Relaxed structures: MgZnSn2O6

In MgZnSn2O6, every Sn atom was replaced by Si, Ge or Hf. Each began in the structure of MgZnSn2O6, and the atoms and the lattice relaxed within its symmetry.

MgZnGe2O6 (R3), held on the lattice of MgZnSn2O6, relaxed in LDA (VASP):
{"group": "R3", "cell": {"a": 5.247, "c": 13.926}, "sites": [["Ge", "3a", 0, 0, 0.156], ["Ge", "3a", 0, 0, 0.8417], ["Mg", "3a", 0, 0, 0.3633], ["O", "9b", 0.0138, 0.373, 0.4297], ["O", "9b", 0.0456, 0.6939, 0.9125], ["Zn", "3a", 0, 0, 0.6126]]}
